Relaxed structures from a DFT study of Si on Zr's site in Pb2ZrTiO6 (R3m)

They can include metastable forms and reference structures, such as a clean host or a free molecule. Learned potentials proposed many of the starting structures, and made any amorphous part.

A periodic cell (O78Pb26SiTi13Zr12, charge -2), relaxed in r2SCAN:
130
Lattice="11.4679 -3.3105 4.7477 8.6009 1.6552 -9.4954 2.867 8.2762 9.4954" pbc="T T T"
O 10.003 2.435 -7.603
Ti 8.604 1.632 -6.235
O 12.814 0.699 -5.4
O 7.128 0.793 -5.352
O 9.982 0.763 -5.288
O 8.569 3.296 -5.334
O 15.53 0.636 -4.965
Pb 11.606 3.314 -4.859
Zr 11.53 -0.008 -3.891
Zr 17.248 0.009 -3.863
Zr 8.612 4.99 -3.895
O 18.744 -0.962 -2.888
O 13.062 -0.914 -2.904
O 5.619 1.767 -2.936
O 11.565 1.769 -2.927
O 12.661 4.321 -2.895
O 15.822 -1.067 -2.787
O 17.186 1.714 -2.789
O 9.983 4.026 -2.808
Pb 14.496 1.743 -2.536
Pb 11.627 6.647 -2.469
Pb 8.761 1.736 -2.431
Ti 5.674 3.426 -1.639
Ti 11.537 3.373 -1.555
Ti 14.328 -1.638 -1.486
Ti 17.244 3.343 -1.428
O 7.191 2.667 -0.908
O 8.746 -0.108 -0.821
O 14.377 -0.034 -0.558
O 4.281 2.528 -0.568
O 10.144 2.482 -0.649
O 18.695 2.538 -0.583
O 12.975 2.569 -0.634
O 11.431 4.991 -0.567
O 12.899 7.457 -0.572
O 2.823 -0.004 -0.547
O 15.849 2.42 -0.48
O 17.177 4.958 -0.478
O 10.052 7.518 -0.53
Pb 17.121 0.121 -0.132
Pb 11.049 0.255 -0.068
Pb 6.481 0.446 -0.086
Pb 8.649 4.472 -0.103
Pb 14.414 5.044 -0.027
Zr 14.228 1.67 0.838
Zr 3.042 1.552 0.902
Zr 11.388 6.554 0.88
Si 8.335 1.506 1.613
O 18.38 0.954 1.723
O 15.696 0.717 1.845
O 2.802 3.358 1.837
O 14.378 3.432 1.844
O 12.99 5.768 1.84
O 11.306 -1.51 1.885
O 5.98 -1.442 1.944
O 9.845 0.843 1.858
O 12.653 0.883 1.883
O 8.568 3.143 1.852
O 20.067 3.429 1.883
O 7.192 5.545 1.888
O 9.939 5.6 1.923
O 18.688 5.748 1.856
O 15.707 5.845 1.897
O 11.535 8.33 1.877
O 4.556 0.905 2.005
Pb 17.251 3.449 2.225
Pb 8.713 -1.787 2.311
Pb 14.525 -1.686 2.281
Pb 11.345 3.238 2.309
Pb 5.723 3.487 2.263
Pb 14.226 8.124 2.301
Pb 8.536 8.442 2.282
O 7.354 0.959 2.832
Ti 14.332 4.903 3.244
Ti 11.515 -0.061 3.26
Ti 20.115 4.92 3.252
Ti 8.588 4.987 3.264
Ti 5.74 -0.026 3.382
O 17.122 1.694 4.115
O 4.322 4.084 4.118
O 12.867 4.1 4.134
O 9.958 -0.802 4.189
O 12.857 -0.831 4.197
O 11.382 1.617 4.204
O 7.165 3.984 4.179
O 9.983 4.056 4.184
O 15.738 4.14 4.205
O 18.63 4.158 4.175
O 8.519 6.528 4.226
O 14.245 6.582 4.156
O 20.038 6.62 4.168
O 5.445 1.461 4.584
Pb 11.572 6.597 4.648
Pb 14.405 1.567 4.698
Pb 5.739 6.743 4.693
Pb 17.314 6.664 4.673
Pb 8.702 1.689 4.791
Zr 5.764 3.325 5.62
Zr 11.492 3.251 5.617
Zr 17.269 3.297 5.582
Zr 8.642 8.278 5.627
O 11.492 5.031 6.527
O 12.913 7.264 6.55
O 15.726 2.332 6.579
O 13.015 2.424 6.639
O 5.673 5.085 6.627
O 10.123 7.304 6.561
O 4.364 7.434 6.629
O 7.061 7.419 6.627
O 7.17 2.394 6.741
O 9.952 2.541 6.737
O 17.202 4.968 6.666
Pb 11.673 -0.114 7.027
Pb 14.424 4.985 7.01
Pb 8.672 4.977 7.069
Ti 11.526 6.517 7.883
Ti 14.345 1.677 7.991
Ti 5.782 6.632 8.002
O 12.94 0.787 8.926
O 10.084 5.692 8.886
O 12.925 5.686 8.866
O 15.775 5.747 8.918
O 7.158 5.754 8.926
O 14.399 3.267 8.951
O 18.586 5.681 8.951
Pb 11.417 3.358 9.451
Pb 2.99 8.193 9.473
Zr 14.343 5.023 10.36
Zr 8.628 5.142 10.396
O 12.784 4.16 11.363

A periodic cell (O78Pb26SiTi13Zr12, charge +1, atomic moments summing to 0.8 μB), relaxed in r2SCAN:
130
Lattice="11.4679 -3.3105 4.7477 8.6009 1.6552 -9.4954 2.867 8.2762 9.4954" pbc="T T T"
O 9.968 2.391 -7.603
Ti 8.606 1.628 -6.232
O 10.024 0.762 -5.316
O 12.897 0.797 -5.334
O 15.752 0.833 -5.287
O 7.122 0.869 -5.319
O 8.582 3.287 -5.309
Pb 11.493 3.303 -4.795
Zr 11.475 -0.024 -3.874
Zr 17.212 -0.02 -3.897
Zr 8.602 4.931 -3.811
O 13.037 -0.896 -2.894
O 18.734 -0.875 -2.873
O 11.58 1.721 -2.9
O 17.201 1.721 -2.852
O 12.809 4.118 -2.931
O 15.738 -0.921 -2.848
O 7.101 3.989 -2.792
O 10.13 4.04 -2.841
O 5.755 1.714 -2.748
Pb 14.323 1.619 -2.479
Pb 11.414 6.708 -2.457
Pb 8.648 1.646 -2.187
Ti 5.554 3.411 -1.635
Ti 11.57 3.392 -1.556
Ti 14.315 -1.643 -1.474
Ti 17.183 3.273 -1.466
O 8.843 -0.215 -0.62
O 2.928 0.002 -0.568
O 14.359 0 -0.563
O 10.306 2.394 -0.596
O 13.055 2.578 -0.635
O 17.214 4.92 -0.551
O 11.535 4.999 -0.582
O 4.407 2.415 -0.496
O 15.819 2.408 -0.501
O 18.617 2.377 -0.53
O 10.053 7.481 -0.544
O 12.879 7.524 -0.545
O 7.582 2.207 -0.184
Pb 17.288 0.034 -0.138
Pb 5.79 0.187 -0.023
Pb 11.004 0.277 0.031
Pb 8.472 4.804 -0.006
Pb 14.348 4.939 -0.034
Pb 11.457 9.814 -0.021
Zr 14.235 1.644 0.831
Zr 2.867 1.62 0.879
Zr 11.42 6.568 0.891
Si 8.275 1.825 1.29
O 9.673 1.022 1.682
O 11.223 -1.402 1.759
O 12.546 0.897 1.756
O 4.413 0.789 1.887
O 8.499 3.312 1.947
O 2.881 3.385 1.868
O 14.31 3.386 1.856
O 20.121 3.368 1.909
O 9.959 5.627 1.888
O 7.281 5.735 1.876
O 15.768 5.658 1.886
O 18.699 5.672 1.858
O 13.031 5.788 1.868
O 11.452 8.347 1.887
O 15.763 0.779 1.969
O 7.121 0.875 1.967
Pb 14.463 -1.927 2.242
Pb 17.185 3.55 2.229
Pb 8.543 -1.473 2.261
Pb 11.281 3.261 2.253
Pb 5.55 3.416 2.269
Pb 14.264 8.213 2.301
Pb 8.52 8.335 2.32
Ti 14.299 4.921 3.237
Ti 11.525 -0.059 3.277
Ti 5.688 0.016 3.292
Ti 8.565 4.995 3.296
Ti 20.076 4.982 3.255
O 9.996 -0.768 4.126
O 12.896 -0.844 4.148
O 11.426 1.634 4.123
O 5.697 1.634 4.246
O 4.277 4.097 4.174
O 9.988 4.094 4.194
O 12.887 4.134 4.182
O 15.756 4.054 4.174
O 18.628 4.145 4.169
O 7.131 4.192 4.216
O 8.613 6.619 4.208
O 14.386 6.584 4.15
O 20.076 6.618 4.17
O 17.317 1.536 4.281
Pb 8.582 1.607 4.745
Pb 11.503 6.553 4.683
Pb 17.214 6.63 4.712
Pb 5.71 6.675 4.708
Pb 14.356 1.697 4.759
Zr 11.446 3.235 5.59
Zr 5.754 3.34 5.611
Zr 17.226 3.315 5.602
Zr 8.672 8.283 5.65
O 11.402 5.001 6.547
O 13.006 2.43 6.627
O 15.72 2.384 6.625
O 17.237 5.037 6.64
O 5.68 5.113 6.631
O 12.902 7.218 6.577
O 10.162 7.372 6.637
O 4.385 7.543 6.647
O 7.069 7.465 6.625
O 7.236 2.429 6.669
O 9.958 2.386 6.655
Pb 14.358 4.988 7.021
Pb 11.446 -0.048 7.103
Pb 8.633 4.874 7.059
Ti 11.474 6.477 7.929
Ti 14.3 1.665 8.034
Ti 5.739 6.569 8.017
O 12.883 5.566 8.843
O 12.887 0.794 8.944
O 7.159 5.749 8.933
O 10.048 5.696 8.903
O 15.761 5.771 8.916
O 14.39 3.259 8.995
O 18.622 5.789 8.972
Pb 11.471 3.303 9.465
Zr 14.297 5.026 10.346
Zr 8.611 5.027 10.371
O 12.838 4.066 11.371
O 8.677 6.756 11.371

A periodic cell (O36Pb12SiTi6Zr5), relaxed in r2SCAN:
60
Lattice="5.7339 -6.621 -4.7477 -2.867 8.2762 -4.7477 5.7339 6.621 4.7477" pbc="T T T"
O 4.319 2.471 -7.592
Ti 2.861 1.616 -6.21
O 4.352 5.682 -5.39
O 7.105 5.666 -5.407
O 5.612 -1.641 -5.328
O 4.256 0.794 -5.264
O 2.836 3.307 -5.317
O 1.448 5.918 -5.278
Pb 2.921 -1.52 -4.864
Pb 5.759 3.353 -4.8
Zr 8.629 5.061 -4.023
Zr 5.796 -0.01 -3.876
Zr 2.898 4.966 -3.932
Si -0.006 9.595 -3.554
O 7.248 -1.11 -2.917
O 5.839 1.738 -2.88
O 4.437 4.15 -2.887
O 7.17 4.075 -2.942
O 1.302 4.193 -2.893
O 2.845 6.746 -2.914
O 8.558 6.739 -2.871
O 1.404 9.086 -2.851
O 4.168 9.082 -2.906
O 7.275 9.084 -2.876
O 1.56 -0.744 -2.764
O 4.204 -0.743 -2.774
Pb 8.577 1.963 -2.568
Pb 5.949 -3.427 -2.538
Pb 0.116 6.45 -2.478
Pb 5.797 6.594 -2.454
Pb 2.912 1.614 -2.26
Ti 2.901 -1.815 -1.634
Ti 8.59 -1.546 -1.504
Ti -0.062 3.296 -1.53
Ti 5.815 3.343 -1.53
Ti 2.924 8.198 -1.481
O 7.252 2.536 -0.59
O 9.999 2.478 -0.587
O 1.326 2.564 -0.608
O 4.455 2.568 -0.592
O 5.87 5.023 -0.593
O 1.462 7.394 -0.576
O 4.346 7.452 -0.575
O 2.885 9.896 -0.595
O 8.588 -0.046 -0.531
O 7.178 7.451 -0.539
O 4.369 12.567 -0.483
O 2.861 0.398 -0.213
Pb 5.57 0.025 -0.081
Pb 0.205 0.099 -0.062
Pb 2.849 4.577 -0.127
Pb 5.763 9.86 -0.055
Zr 8.602 1.623 0.84
Zr 5.707 6.547 0.918
O 2.885 2.941 1.585
O 4.216 5.522 1.836
O 5.683 8.368 1.837
O 4.305 10.672 1.812
O 8.629 3.417 1.914
Pb 5.433 3.099 2.118

A periodic cell (O36Pb12SiTi6Zr5), relaxed in r2SCAN:
60
Lattice="5.7339 -6.621 -4.7477 -2.867 8.2762 -4.7477 5.7339 6.621 4.7477" pbc="T T T"
O 4.182 2.473 -7.758
Ti 2.819 1.661 -6.229
O 4.273 0.841 -5.342
O 2.797 3.344 -5.318
O 4.279 5.74 -5.344
O 7.055 5.72 -5.335
O 5.73 -1.719 -5.238
O 1.406 5.939 -5.245
Pb 2.869 -1.574 -4.785
Pb 5.776 3.382 -4.829
Pb 0.104 3.228 -4.719
Zr 8.647 4.993 -3.976
Zr 5.76 0.027 -3.875
Zr 2.865 5.014 -3.859
O 1.111 9.157 -3.07
O 7.221 -0.984 -2.861
O 5.798 1.779 -2.869
O 7.108 4.13 -2.903
O 4.409 4.191 -2.86
O 8.452 6.72 -2.866
O 2.733 6.792 -2.855
O 4.192 -0.727 -2.804
O 1.349 4.076 -2.827
O 4.048 9.14 -2.844
O 7.166 9.073 -2.836
Pb 5.816 -3.323 -2.485
Pb 8.595 1.924 -2.466
Pb 5.923 6.523 -2.492
Pb 0.076 6.819 -2.508
Pb 2.825 1.572 -2.389
Ti 2.813 -1.72 -1.537
Ti 5.731 3.332 -1.531
Ti 8.528 -1.524 -1.439
Ti -0.007 3.299 -1.449
Ti 2.953 8.212 -1.446
O 4.378 2.558 -0.579
O 7.232 2.568 -0.568
O 5.823 5.025 -0.57
O 1.382 7.471 -0.598
O 2.736 9.917 -0.576
O 8.57 -0.011 -0.471
O 10.05 2.443 -0.514
O 4.289 7.493 -0.482
O 7.172 7.486 -0.505
O 2.788 0.266 -0.421
O 1.462 2.399 -0.433
O 4.342 12.531 -0.441
Pb 5.375 0.088 -0.089
Pb 11.384 0.065 -0.063
Pb 2.775 4.689 -0.06
Si 2.567 1.508 0.843
Zr 8.492 1.674 0.933
Zr 5.667 6.539 0.933
O 2.757 3.051 1.609
O 4.169 5.58 1.888
O 7.265 5.83 1.94
O 5.746 8.332 1.918
O 4.3 10.621 1.926
O 8.613 3.46 1.95
Pb 5.211 3.035 2.086

A periodic cell (O36Pb12SiTi6Zr5), relaxed in r2SCAN:
60
Lattice="5.7339 -6.621 -4.7477 -2.867 8.2762 -4.7477 5.7339 6.621 4.7477" pbc="T T T"
O 4.605 2.519 -7.82
O 1.674 2.5 -7.582
Ti 2.744 1.559 -6.183
O 5.566 -1.65 -5.293
O 4.317 0.868 -5.312
O 2.99 3.291 -5.326
O 4.387 5.71 -5.318
O 7.144 5.681 -5.349
O 1.455 5.935 -5.23
Pb 3.076 -1.715 -4.842
Pb 5.606 3.272 -4.815
Zr 5.83 -0.049 -3.88
Zr 2.777 4.898 -3.947
Zr 8.527 5.046 -3.908
O 1.543 9.093 -3.011
O 7.26 -1.034 -2.852
O 4.177 -0.762 -2.858
O 1.262 4.091 -2.881
O 2.982 6.692 -2.884
O 5.655 1.718 -2.815
O 4.36 4.137 -2.838
O 7.095 4.058 -2.77
O 8.701 6.739 -2.805
O 4.291 9.039 -2.802
Pb 6.202 -3.577 -2.645
Pb 8.727 1.869 -2.504
Pb 5.458 6.398 -2.495
Pb -0.112 6.798 -2.509
Pb 3.012 1.482 -2.426
Ti 2.896 -1.782 -1.552
Ti 0.02 3.337 -1.553
Ti 8.623 -1.558 -1.451
Ti 5.782 3.225 -1.471
Ti 2.898 8.219 -1.487
O 1.277 2.501 -0.558
O 9.902 2.569 -0.564
O 1.408 7.476 -0.586
O 2.91 9.909 -0.574
O 8.617 -0.038 -0.48
O 7.099 2.451 -0.461
O 5.622 4.912 -0.514
O 4.271 7.432 -0.518
O 7.16 7.443 -0.456
O 2.937 0.241 -0.409
O 4.213 2.391 -0.436
O 4.379 12.474 -0.437
Pb 5.744 -0.087 -0.092
Pb 0.386 0.145 -0.117
Pb 2.986 4.645 -0.093
Pb 5.522 9.863 -0.071
Si 3.147 1.489 0.835
Zr 8.678 1.6 0.929
Zr 5.737 6.531 0.937
O 2.965 3.028 1.62
O 4.246 10.62 1.828
O 4.21 5.568 1.889
O 5.543 8.322 1.9
O 8.621 3.42 1.953
O 7.23 5.848 2.075
Pb 5.544 3.148 2.209

A periodic cell (O36Pb12SiTi6Zr5, charge +2), relaxed in r2SCAN:
60
Lattice="5.7339 -6.621 -4.7477 -2.867 8.2762 -4.7477 5.7339 6.621 4.7477" pbc="T T T"
O 1.887 2.821 -7.643
Pb 3.67 4.516 -7.328
Ti 2.765 1.567 -6.156
O 4.325 5.613 -5.472
O 5.409 -1.529 -5.385
O 3.018 3.358 -5.379
O 7.101 5.723 -5.299
O 4.257 0.924 -5.24
O 1.376 5.903 -5.16
Pb 5.682 3.224 -4.725
Zr 5.774 -0.104 -3.872
Zr 2.753 4.884 -3.897
Zr 8.522 5.092 -3.879
O 7.112 -1.357 -2.958
O 1.624 9.056 -3.016
O -1.045 9.166 -3.008
O 3.041 6.677 -2.892
O 4.127 -0.754 -2.811
O 5.668 1.662 -2.773
O 4.375 4.117 -2.836
O 8.631 6.817 -2.799
O 4.358 9.053 -2.759
O 7.127 4.028 -2.73
O 1.301 4.083 -2.733
Pb 3.07 1.451 -2.461
Pb 8.642 1.912 -2.524
Pb -0.075 6.767 -2.478
Pb 5.459 6.424 -2.436
Ti 2.898 -1.769 -1.517
Ti 8.682 -1.562 -1.458
Ti -0.109 3.41 -1.521
Ti 2.885 8.245 -1.477
Ti 5.752 3.24 -1.416
O 9.748 2.671 -0.61
O 1.408 7.441 -0.571
O 2.893 9.927 -0.564
O 8.561 -0.058 -0.454
O 5.636 4.929 -0.482
O 4.272 7.48 -0.488
O 7.112 7.542 -0.458
O 4.301 12.497 -0.451
O 2.882 0.296 -0.392
O 4.196 2.395 -0.416
O 7.041 2.436 -0.394
Pb 5.85 -0.076 -0.088
Pb 0.406 0.182 -0.128
O 0.956 2.733 -0.109
Pb 2.935 4.652 -0.11
Pb 8.642 4.926 -0.067
Pb 5.511 9.882 -0.085
Si 3.26 1.481 0.854
Zr 8.706 1.654 0.931
Zr 5.698 6.602 0.972
O 3.028 3.017 1.658
O 4.26 10.661 1.814
O 4.112 5.654 1.895
O 8.536 3.443 1.975
O 5.567 8.353 2.032
O 7.176 5.863 2.076
Pb 5.711 3.192 2.258

A periodic cell (O36Pb12SiTi6Zr5, charge +2), relaxed in r2SCAN:
60
Lattice="5.7339 -6.621 -4.7477 -2.867 8.2762 -4.7477 5.7339 6.621 4.7477" pbc="T T T"
O 4.596 2.492 -7.609
Ti 2.837 1.64 -6.172
O 5.817 -1.669 -5.3
O 4.3 0.827 -5.303
O 4.175 5.928 -5.259
O 2.896 3.305 -5.245
O 1.334 5.638 -5.23
O 7.032 5.767 -5.179
Pb 5.826 3.153 -4.908
Pb 0.231 3.354 -4.789
Zr 5.674 -0.019 -3.895
Zr 8.666 4.918 -3.944
Zr 2.935 4.955 -3.795
O 7.285 -0.732 -2.892
O 5.773 1.77 -2.863
O 8.604 6.687 -2.855
O 2.665 6.827 -2.872
O 4.09 9.078 -2.869
O 4.285 -0.99 -2.79
O 1.429 3.994 -2.785
O 7.119 4.119 -2.824
O 7.344 9.081 -2.809
O 0.149 1.645 -2.667
O 4.386 4.163 -2.683
Pb 8.499 1.456 -2.487
Pb 6.014 6.46 -2.519
Pb 0.027 6.658 -2.489
Pb 5.588 -3.251 -2.386
Pb 2.763 1.635 -2.309
Ti 5.88 3.346 -1.579
Ti 2.87 -1.689 -1.508
Ti 8.625 -1.707 -1.468
Ti -0.105 3.317 -1.523
Ti 3.022 8.193 -1.441
O 1.343 7.588 -0.661
O 2.675 -0.144 -0.632
O 5.905 5 -0.567
O 2.706 9.915 -0.637
O 4.229 12.336 -0.59
O 8.515 -0.017 -0.546
O 7.126 2.446 -0.512
O 10.038 2.494 -0.492
O 4.195 2.678 -0.512
O 7.185 7.497 -0.496
O 4.252 7.402 -0.42
O 1.513 2.416 -0.279
Pb 5.866 -0.098 -0.173
Pb 0.252 -0.037 -0.092
Pb 8.544 4.854 -0.061
Pb 2.796 4.979 -0.065
O 4.03 1.733 0.633
Zr 8.674 1.556 0.884
Zr 5.746 6.571 0.936
Si 2.398 2.04 1.048
O 7.257 5.634 1.846
O 8.514 3.306 1.874
O 2.585 3.388 1.943
O 4.231 5.656 1.945
O 4.427 10.653 1.914
Pb 5.943 3.231 2.151

A periodic cell (O78Pb26SiTi13Zr12, charge +2), relaxed in r2SCAN:
130
Lattice="11.4679 -3.3105 4.7477 8.6009 1.6552 -9.4954 2.867 8.2762 9.4954" pbc="T T T"
O 10.051 2.357 -7.59
Ti 8.589 1.631 -6.228
O 10.038 0.787 -5.313
O 7.141 0.893 -5.283
O 12.914 0.869 -5.269
O 15.784 0.869 -5.312
O 8.688 3.285 -5.284
Pb 11.356 3.272 -4.783
Zr 17.255 -0.029 -3.897
Zr 11.43 -0.019 -3.848
Zr 8.591 4.953 -3.801
O 12.987 -0.838 -2.854
O 18.794 -0.804 -2.851
O 17.133 1.741 -2.882
O 12.845 4.03 -2.872
O 15.688 -0.803 -2.846
O 5.711 1.667 -2.762
O 11.363 1.726 -2.82
O 7.115 3.956 -2.8
O 10.12 4.088 -2.798
Pb 14.486 1.524 -2.472
Pb 11.511 6.695 -2.454
Pb 8.61 1.6 -2.336
Ti 11.641 3.38 -1.575
Ti 14.313 -1.682 -1.484
Ti 17.195 3.28 -1.475
Ti 5.672 3.383 -1.504
O 8.454 -0.145 -0.704
O 2.912 -0.001 -0.553
O 9.909 2.692 -0.577
O 11.587 5.007 -0.59
O 14.258 -0.007 -0.525
O 18.584 2.341 -0.541
O 12.821 2.445 -0.501
O 15.723 2.437 -0.539
O 4.329 2.483 -0.533
O 17.203 4.886 -0.493
O 9.987 7.418 -0.527
O 12.849 7.565 -0.541
O 7.222 2.398 -0.323
Pb 11.599 -0.042 -0.198
Pb 5.997 0.042 -0.091
Pb 8.569 5.12 -0.088
Pb 17.267 -0.038 -0.024
Pb 14.412 4.942 -0.032
O 9.778 1.782 0.591
Zr 2.959 1.593 0.911
Zr 14.327 1.629 0.901
Zr 11.458 6.576 0.873
Si 8.139 2.09 1.014
O 11.272 -1.41 1.824
O 7.521 0.847 1.84
O 12.648 0.834 1.838
O 5.871 -1.489 1.878
O 4.581 0.874 1.89
O 2.914 3.374 1.914
O 8.311 3.435 1.894
O 14.264 3.397 1.879
O 20 3.383 1.919
O 9.969 5.654 1.858
O 15.751 5.672 1.906
O 18.703 5.73 1.888
O 13.048 5.828 1.887
O 7.304 5.902 1.88
O 11.476 8.36 1.893
O 15.845 0.753 1.953
Pb 11.553 3.305 2.25
Pb 14.553 -1.863 2.279
Pb 8.528 -1.539 2.26
Pb 5.536 3.387 2.332
Pb 17.243 3.509 2.273
Pb 8.53 8.227 2.302
Pb 14.175 8.184 2.3
Ti 11.613 -0.097 3.298
Ti 5.67 -0.004 3.3
Ti 8.559 4.969 3.264
Ti 14.336 4.952 3.27
Ti 20.082 5.005 3.257
O 9.972 -0.693 4.098
O 11.378 1.651 4.057
O 8.622 6.651 4.138
O 5.827 1.68 4.191
O 4.25 4.127 4.234
O 9.975 4.14 4.188
O 12.88 4.141 4.168
O 15.746 4.1 4.2
O 18.605 4.173 4.185
O 14.381 6.611 4.187
O 20.066 6.631 4.199
O 12.911 -0.854 4.264
O 17.239 1.618 4.259
O 7.103 4.282 4.25
Pb 8.561 1.533 4.659
Pb 11.438 6.477 4.681
Pb 5.67 6.581 4.731
Pb 17.192 6.663 4.737
Pb 14.392 1.647 4.77
Zr 11.428 3.201 5.579
Zr 5.781 3.301 5.628
Zr 17.19 3.345 5.637
Zr 8.63 8.234 5.615
O 12.992 2.399 6.613
O 11.445 4.961 6.56
O 17.202 5.106 6.645
O 10.072 7.242 6.564
O 12.825 7.288 6.614
O 7.049 7.41 6.63
O 9.957 2.386 6.687
O 15.702 2.415 6.664
O 7.251 2.46 6.688
O 5.613 5.074 6.659
O 4.358 7.492 6.652
Pb 8.695 4.868 7.029
Pb 11.454 -0.057 7.111
Pb 14.241 4.915 7.054
Ti 14.286 1.654 8.05
Ti 11.459 6.549 7.952
Ti 5.764 6.584 8.018
O 10.006 5.664 8.897
O 12.866 5.677 8.91
O 15.703 5.865 8.949
O 12.87 0.817 8.967
O 14.343 3.303 8.972
O 7.123 5.727 8.966
O 18.603 5.801 8.96
Pb 11.437 3.335 9.463
Pb 2.984 8.182 9.48
Zr 8.603 5.02 10.382
Zr 14.293 5.011 10.4
O 12.821 4.048 11.4

A periodic cell (O78Pb26SiTi13Zr12, charge +2), relaxed in r2SCAN:
130
Lattice="11.4679 -3.3105 4.7477 8.6009 1.6552 -9.4954 2.867 8.2762 9.4954" pbc="T T T"
O 10.056 2.425 -7.55
Ti 8.556 1.649 -6.212
O 7.217 0.774 -5.254
O 10.076 0.844 -5.292
O 8.682 3.263 -5.258
O 12.944 0.87 -5.186
Pb 11.215 3.426 -4.968
Zr 11.409 0.025 -3.867
Zr 17.253 -0.02 -3.921
Zr 8.566 4.981 -3.819
O 12.897 -0.987 -2.855
O 15.628 -0.758 -2.87
O 17.124 1.71 -2.852
O 18.741 -0.889 -2.805
O 7.105 4.005 -2.792
O 10.077 3.998 -2.784
O 12.84 4.03 -2.825
O 5.877 1.593 -2.6
O 11.294 1.636 -2.613
Pb 14.564 1.555 -2.484
Pb 11.481 6.835 -2.502
Pb 8.612 1.714 -2.335
Ti 5.686 3.42 -1.558
Ti 11.609 3.423 -1.636
Ti 14.296 -1.657 -1.464
Ti 17.175 3.376 -1.542
O 8.385 -0.142 -0.774
O 15.782 2.343 -0.556
O 4.328 2.467 -0.562
O 10.015 7.426 -0.556
O 12.904 7.435 -0.574
O 2.857 -0.033 -0.513
O 14.283 -0.025 -0.542
O 18.588 2.335 -0.53
O 11.419 4.899 -0.513
Pb 11.396 0.301 -0.44
O 12.761 2.421 -0.434
O 17.153 4.867 -0.44
O 7.219 2.505 -0.283
Pb 17.165 0.233 -0.172
Pb 6.033 0.272 -0.203
Pb 8.602 5.241 -0.15
O 9.812 2.109 -0.066
Pb 0.094 0.054 0.003
Pb 14.421 5.03 -0.036
Si 8.421 2.159 0.837
Zr 11.461 6.63 0.831
Zr 2.972 1.612 0.903
Zr 14.252 1.686 0.89
O 10.57 -0.391 1.724
O 7.863 0.902 1.73
O 7.283 5.768 1.85
O 5.885 -1.445 1.907
O 15.857 0.654 1.865
O 4.618 0.913 1.927
O 3.004 3.365 1.919
O 8.647 3.396 1.889
O 14.418 3.418 1.882
O 20.05 3.381 1.904
O 12.989 5.741 1.883
O 18.656 5.704 1.891
O 9.978 5.751 1.88
O 15.704 5.781 1.885
O 11.6 8.368 1.892
O 11.454 -1.553 1.967
Pb 8.42 -1.441 2.121
O 12.941 0.723 2.053
Pb 11.346 3.486 2.196
Pb 17.196 3.568 2.244
Pb 14.394 -1.495 2.288
Pb 5.589 3.352 2.282
Pb 14.1 8.2 2.289
Pb 8.479 8.274 2.3
Ti 8.549 4.997 3.24
Ti 20.071 5.047 3.229
Ti 5.627 -0.029 3.309
Ti 14.306 4.958 3.268
Ti 11.59 0.006 3.407
O 7.267 -0.701 4.136
O 11.342 1.689 4.091
O 8.534 6.643 4.136
O 17.15 1.647 4.213
O 5.928 1.668 4.165
O 4.277 4.071 4.199
O 12.954 4.068 4.196
O 18.667 4.084 4.184
O 7.173 4.192 4.232
O 10.059 4.231 4.188
O 15.802 4.202 4.211
O 14.309 6.623 4.186
O 10.13 -0.806 4.32
O 12.974 -0.848 4.306
O 20.027 6.583 4.252
Pb 8.42 1.539 4.492
Pb 11.359 6.539 4.649
Pb 14.358 1.697 4.715
Pb 5.749 6.649 4.708
Pb 17.176 6.608 4.756
Zr 11.407 3.243 5.594
Zr 5.751 3.325 5.599
Zr 17.184 3.318 5.625
Zr 8.602 8.336 5.632
O 9.999 7.135 6.534
O 12.947 2.293 6.608
O 11.566 4.966 6.583
O 5.681 5.058 6.606
O 17.346 5.075 6.631
O 12.815 7.306 6.61
O 7.065 7.365 6.614
O 7.23 2.425 6.69
O 15.685 2.446 6.67
O 4.304 7.411 6.667
O 9.995 2.372 6.751
Pb 14.216 5.101 6.931
Pb 8.538 5.076 6.987
Pb 11.384 0.041 7.065
Ti 11.428 6.54 7.926
Ti 14.307 1.648 7.979
Ti 5.74 6.673 7.995
O 10.039 5.613 8.909
O 7.155 5.747 8.914
O 12.891 5.748 8.924
O 15.797 5.71 8.943
O 12.936 0.687 8.953
O 14.286 3.227 8.997
O 18.656 5.836 8.966
Pb 11.342 3.371 9.431
Zr 14.298 4.906 10.252
Zr 8.571 5.091 10.373
O 12.818 4.039 11.382

A periodic cell (O36Pb12SiTi6Zr5), relaxed in r2SCAN:
60
Lattice="5.7339 -6.621 -4.7477 -2.867 8.2762 -4.7477 5.7339 6.621 4.7477" pbc="T T T"
O 4.345 2.486 -7.542
Ti 2.837 1.621 -6.187
O 4.336 5.734 -5.388
O 7.097 5.672 -5.393
O 5.607 -1.609 -5.312
O 2.84 3.351 -5.315
O 4.226 0.824 -5.219
O 1.426 5.957 -5.223
Pb 2.875 -1.558 -4.875
Pb 5.749 3.371 -4.786
Zr 8.618 5.084 -4.002
Zr 5.762 -0.001 -3.865
Zr 2.871 4.983 -3.925
Si 0.014 9.607 -3.505
O 7.26 -1.057 -2.904
O 5.844 1.758 -2.858
O 7.204 4.069 -2.912
O 1.326 4.206 -2.863
O 4.469 4.215 -2.887
O 2.885 6.766 -2.89
O 4.209 9.083 -2.864
O 7.315 9.143 -2.892
O 1.56 -0.719 -2.755
O 8.589 6.766 -2.845
O 1.428 9.113 -2.812
O 4.216 -0.707 -2.7
Pb 5.953 -3.463 -2.538
Pb 8.513 1.932 -2.548
Pb 0.039 6.418 -2.499
Pb 5.664 6.624 -2.447
Pb 2.907 1.626 -2.24
Ti 2.904 -1.796 -1.636
Ti 8.578 -1.522 -1.497
Ti -0.084 3.305 -1.532
Ti 5.804 3.365 -1.519
Ti 2.883 8.227 -1.456
O 9.958 2.549 -0.584
O 1.292 2.585 -0.59
O 4.426 2.632 -0.605
O 7.238 2.568 -0.553
O 5.891 5.051 -0.583
O 4.32 7.452 -0.558
O 2.926 9.925 -0.567
O 8.587 -0.003 -0.544
O 1.445 7.45 -0.537
O 7.145 7.514 -0.521
O 4.339 12.613 -0.497
O 2.877 0.442 -0.174
Pb 5.551 0.024 -0.057
Pb 2.816 4.561 -0.126
Pb 5.724 9.857 -0.059
Pb 0.24 0.122 -0.031
Zr 8.596 1.624 0.857
Zr 5.696 6.572 0.929
O 2.885 2.955 1.601
O 4.229 5.518 1.85
O 5.641 8.396 1.849
O 4.36 10.778 1.819
O 8.642 3.43 1.922
Pb 5.442 3.16 2.15
